Relaxed structures: RhCo4

Films of RhCo4 with (10-11) faces were cut to different thicknesses. Each has the bulk's composition, and bare surfaces. Indices refer to the conventional cell of the ordered crystal (R-3m). On the cubic axes of the simpler crystal in which Co and Rh aren't told apart, (10-11) is of the type {733}. The in-plane lattice was held at the bulk's, and all atoms relaxed.

RhCo4 (R-3m), spin-polarized, relaxed in r2SCAN:
{"group": "R-3m", "cell": {"a": 2.558, "c": 30.819}, "sites": [["Co", "6c", 0, 0, 0.1992], ["Co", "6c", 0, 0, 0.4031], ["Rh", "3a", 0, 0, 0]]}

The (10-11) surface of RhCo4 (R-3m), 4.4 Å film, spin-polarized, relaxed in r2SCAN:
10
Lattice="10.3782 0.0049 0 -0.3164 2.5383 0 0 0 16.9543" pbc="T T F"
Co 7.861 2.269 6.681
Co 4.036 0.503 7.171
Rh 10.055 1.253 7.337
Co 5.806 2.013 7.784
Co 1.887 0.235 8.229
Co 7.857 0.979 8.725
Co 3.621 1.74 9.17
Rh 9.751 2.504 9.618
Co 5.707 0.711 9.783
Co 1.566 1.484 10.274

The (10-11) surface of RhCo4 (R-3m), 4.4 Å film, spin-polarized, relaxed in PBEsol:
10
Lattice="10.2421 0.0007 0 -0.3133 2.5132 0 0 0 16.9543" pbc="T T F"
Co 7.707 2.237 6.745
Co 3.94 0.491 7.149
Rh 9.908 1.235 7.337
Co 5.685 1.985 7.805
Co 1.866 0.233 8.188
Co 7.749 0.966 8.766
Co 3.617 1.727 9.149
Rh 9.636 2.477 9.617
Co 5.676 0.708 9.805
Co 1.595 1.475 10.209

The (10-11) surface of RhCo4 (R-3m), 6.6 Å film, spin-polarized, relaxed in r2SCAN:
15
Lattice="10.3782 0.0049 0 -0.3164 2.5383 0 0 0 19.1424" pbc="T T F"
Co 7.79 2.26 6.661
Co 3.993 0.498 7.16
Rh 10.05 1.253 7.273
Co 5.757 2.007 7.857
Co 1.892 0.236 8.242
Co 7.875 0.982 8.702
Co 3.653 1.744 9.169
Rh 9.744 2.504 9.571
Co 5.773 0.72 9.973
Co 1.552 1.482 10.44
Co 7.534 2.228 10.9
Co 3.669 0.457 11.285
Rh 9.755 1.216 11.869
Co 5.433 1.966 11.983
Co 1.637 0.204 12.481

The (10-11) surface of RhCo4 (R-3m), 6.6 Å film, spin-polarized, relaxed in PBEsol:
15
Lattice="10.2421 0.0007 0 -0.3133 2.5132 0 0 0 19.1424" pbc="T T F"
Co 7.684 2.234 6.728
Co 3.93 0.49 7.176
Rh 9.932 1.238 7.314
Co 5.67 1.983 7.848
Co 1.88 0.234 8.23
Co 7.732 0.964 8.731
Co 3.6 1.725 9.177
Rh 9.615 2.475 9.571
Co 5.702 0.711 9.966
Co 1.57 1.472 10.411
Co 7.422 2.201 10.912
Co 3.632 0.453 11.294
Rh 9.612 1.198 11.828
Co 5.372 1.946 11.966
Co 1.618 0.202 12.415

The (10-11) surface of RhCo4 (R-3m), 8.8 Å film, spin-polarized, relaxed in r2SCAN:
20
Lattice="10.3782 0.0049 0 -0.3164 2.5383 0 0 0 21.3305" pbc="T T F"
Co 7.792 2.26 6.645
Co 4.036 0.503 7.185
Rh 10.061 1.254 7.236
Co 5.775 2.009 7.884
Co 1.901 0.237 8.238
Co 7.881 0.983 8.67
Co 3.628 1.741 9.189
Rh 9.763 2.506 9.52
Co 5.749 0.717 10.003
Co 1.578 1.486 10.462
Co 7.532 2.228 10.869
Co 3.677 0.458 11.328
Rh 9.725 1.212 11.811
Co 5.481 1.972 12.141
Co 1.544 0.193 12.661
Co 7.525 0.938 13.092
Co 3.335 1.705 13.447
Co 5.39 0.672 14.146
Rh 9.426 2.464 14.095
Co 1.318 1.453 14.685
